Relaxed structures: CuI

In CuI, one I atom in 18 was replaced by Se or Te. All runs used one cell of 36 atoms, in which the atoms and the lattice relaxed.

Se substituting for I in CuI (P63mc), 1 in 18, relaxed in PBE (VASP):
{"group": "R3m", "cell": {"a": 12.793, "c": 21.088}, "sites": [["Cu", "3a", 0, 0, 0.2643], ["Cu", "3a", 0, 0, 0.6099], ["Cu", "3a", 0, 0, 0.9311], ["Cu", "9b", 0.1988, 0.0994, 0.7604], ["Cu", "9b", 0.2213, 0.4425, 0.0979], ["Cu", "9b", 0.2216, 0.4432, 0.7636], ["Cu", "18c", 0.0004, 0.3345, 0.2645], ["I", "3a", 0, 0, 0.0553], ["I", "3a", 0, 0, 0.3886], ["I", "9b", 0.2196, 0.1098, 0.5557], ["I", "9b", 0.2216, 0.1108, 0.8871], ["I", "9b", 0.222, 0.444, 0.8885], ["I", "18c", 0.0029, 0.3349, 0.3888], ["Se", "3a", 0, 0, 0.7214]]}

Te substituting for I in CuI (P63mc), 1 in 18, relaxed in PBE (VASP) (doubtful):
{"group": "R3m", "cell": {"a": 12.848, "c": 21.176}, "sites": [["Cu", "3a", 0, 0, 0.2643], ["Cu", "3a", 0, 0, 0.5973], ["Cu", "3a", 0, 0, 0.9366], ["Cu", "9b", 0.2115, 0.1057, 0.0965], ["Cu", "9b", 0.2214, 0.4427, 0.4306], ["Cu", "9b", 0.2217, 0.4435, 0.097], ["Cu", "18c", 0.001, 0.3339, 0.598], ["I", "3a", 0, 0, 0.3886], ["I", "3a", 0, 0, 0.7216], ["I", "9b", 0.2216, 0.1108, 0.8877], ["I", "9b", 0.2219, 0.4437, 0.8889], ["I", "9b", 0.2221, 0.4442, 0.2216], ["I", "18c", 0, 0.3341, 0.3886], ["Te", "3a", 0, 0, 0.055]]}
